LiFeAsO4 (Pnma)

The starting structure is Materials Project mp-510641.

Method
VASP relaxed the atoms and the lattice in PBE+U, with PBE PAW potentials (Li_sv, O, Fe_pv, As), a 520 eV cutoff, Gaussian smearing of 0.05 eV, U = 5.3 eV on Fe d and 2×4×5 k-points along the computed cell's own vectors. r2SCAN was run once at that geometry, with no U, from the same starting spins. The spins are collinear and spin–orbit coupling is left out, so no moment has an orbital part. An atom's moment is the part within a sphere round it, so the atoms' moments needn't add up to the cell's. In a test, such moments on V to Ni lay typically 0.2 to 0.4 μB from measured ordered moments. In a test, a search of spin orders like the one below ended with antiparallel spins for three in four known antiferromagnets, and with parallel ones for seven in eight ferromagnets.

Computing times, on virtual CPUs of a shared Intel Xeon server
Method | k-points | Work | Runs | Total CPU time
PBE+U (VASP) | 2×4×5 | 1 cell of 28 atoms, relaxed | 7 | 5.1 h
r2SCAN (VASP) | 2×4×5 | 1 cell of 28 atoms, fixed geometry | 1 | 97 min
A total includes any relaxation, mostly from another method's geometry, and further runs for band edges, spin states, other properties or references, whose cells and meshes can differ.

The PBE+U formation energy is against the pure elements, each relaxed by the same method but with no U on Fe. It includes the fitted corrections of Wang et al. (2021) that the Materials Project uses: −0.687 eV for each O and −2.256 eV for each Fe. In a test on known compounds, such values lay typically 0.05 eV per atom from measured enthalpies, and over 0.18 in one case of ten. It doesn't show whether the crystal is stable against other compounds.

Results
Net spin moment of the 28-atom cell: PBE+U gives 0.00 μB, r2SCAN gives 0.00 μB
Formation energy: PBE+U gives −1.930 eV/atom
Volume: PBE+U gives 11.70 Å³ per atom

In PBE+U the state given has antiparallel spins that cancel, and a gap at the computed k-points. Its spins started with sizes of 5 μB on Fe. The crystal was first relaxed from a start with parallel spins, and two other patterns of signs were then tried at that geometry. The lower lay 8 meV per atom of Fe below the first state, so it was relaxed in its turn and is the one given. The first had parallel spins, with a net moment of 16.00 μB for this cell. So small a difference leaves the true order open. The relaxation kept the symmetry of the atoms and their starting spins. Any distortions of under 0.02 Å were then averaged out.

Structure
The crystal is orthorhombic (Pnma). Its 28-atom cell in fractional coordinates:
a, b, c = 10.75, 6.156, 4.948 Å; α, β, γ = 90°, 90°, 90°
Li 0 0 0
Li 0.5 0 0.5
Li 0 0.5 0
Li 0.5 0.5 0.5
O 0.0936 0.25 0.7801
O 0.4064 0.75 0.2801
O 0.9064 0.75 0.2199
O 0.5936 0.25 0.7199
O 0.4479 0.25 0.2127
O 0.0521 0.75 0.7127
O 0.5521 0.75 0.7873
O 0.9479 0.25 0.2873
O 0.1697 0.0326 0.2822
O 0.3303 0.9674 0.7822
O 0.8303 0.5326 0.7178
O 0.6697 0.4674 0.2178
O 0.8303 0.9674 0.7178
O 0.6697 0.0326 0.2178
O 0.1697 0.4674 0.2822
O 0.3303 0.5326 0.7822
Fe 0.2227 0.75 0.4887
Fe 0.7227 0.75 0.0113
Fe 0.2773 0.25 0.9887
Fe 0.7773 0.25 0.5113
As 0.0933 0.25 0.4346
As 0.4067 0.75 0.9346
As 0.9067 0.75 0.5654
As 0.5933 0.25 0.0654

Spin moments in μB, in the same order of atoms:
PBE+U: 0.00 0.00 0.00 0.00 −0.02 0.02 −0.02 0.02 −0.02 0.02 −0.02 0.02 0.01 −0.01 0.01 −0.01 0.01 −0.01 0.01 −0.01 3.75 −3.75 −3.75 3.75 0.00 0.00 0.00 0.00
r2SCAN: 0.00 0.00 0.00 0.00 −0.03 0.03 −0.03 0.03 −0.03 0.03 −0.03 0.03 0.02 −0.02 0.02 −0.02 0.02 −0.02 0.02 −0.02 3.65 −3.65 −3.65 3.65 0.00 0.00 0.00 0.00